Computed properties of Li3AgLu4Se8 (P-3m1)

Li3AgLu4Se8 was derived from LiLuTe2 (P-3m1) by replacing 25% of the Li by Ag in an ordered pattern, then replacing Te by Se.

Structure relaxed by r2SCAN in the program VASP. Also run on that structure: the hybrid HSE06 (VASP). Relaxed separately: PBEsol (VASP).

Computing times, on virtual CPUs of a shared AMD EPYC server
Method | k-points | One run
r2SCAN (VASP) | 4×3×3 | not given
PBEsol (VASP) | 4×3×3 | not given
SCAN (GPAW) | 4×3×3 | 41 min on 8 CPUs
HSE06 (VASP) | 2×2×2 | not given
r2SCANh (VASP) | 2×2×2 | not given
One run is the wall time to compute the 16-atom cell from scratch, at fixed geometry with those k-points, plus any analysis of its bands, orbitals and charges, which differs between methods.

Optical values are for the mean permittivity over polarisations, from direct transitions, broadened by 0.1 eV or more, and lack excitons, local fields and phonons. They have a k-mesh of their own (6×4×4), which can leave them a few per cent off. For HSE06 they come from the transitions of r2SCAN, all moved by the difference between the direct gaps, which can jump by a few tenths of an eV where that gap changes its k-point or its bands. The onset of absorption is not the band gap. In tests on known crystals, it was typically 23% too low in PBEsol and 8% too low in r2SCAN, but 9% too high with the hybrid HSE06. In tests on transparent crystals, the index at 589 nm was typically 11% too high in PBEsol and 6% too high in r2SCAN, and 3 or 4% off with the hybrid HSE06.

The crystal is trigonal (P-3m1). Its primitive cell in POSCAR format:
Li3AgLu4Se8
1.0
0 0 6.6676
7.9159 0 0
-3.9579 6.8554 0
Ag Li Se Lu
1 3 8 4
Direct
0 0 0
0 0 0.5
0 0.5 0
0 0.5 0.5
0.2559 0.1684 0.3368
0.2559 0.1684 0.8316
0.2523 0.6667 0.3333
0.2559 0.6632 0.8316
0.7441 0.3368 0.1684
0.7477 0.3333 0.6667
0.7441 0.8316 0.1684
0.7441 0.8316 0.6632
0.5 0 0
0.5 0 0.5
0.5 0.5 0
0.5 0.5 0.5

Band gap (eV): r2SCAN gives 1.69, HSE06 gives 2.22, PBEsol gives 1.04
Formation energy (eV/atom): r2SCAN gives −1.758, PBEsol gives −1.516
Volume per atom (Å³): r2SCAN gives 22.61, PBEsol gives 21.73
Onset of strong absorption (10 per μm), in eV: r2SCAN gives 2.76, HSE06 gives 3.20, PBEsol gives 2.16
Reflectance at 589 nm (%): r2SCAN gives 24.8, HSE06 gives 22.3, PBEsol gives 33.2
Refractive index at 589 nm: r2SCAN gives 2.99, HSE06 gives 2.79, PBEsol gives 3.67

In r2SCAN the gap is direct; the valence edge is mainly Se p and Ag d; the conduction edge is mainly Lu d.

At 0 K, the machine-learned potential PET-OMat-S finds no imaginary vibration in a supercell of 32 atoms.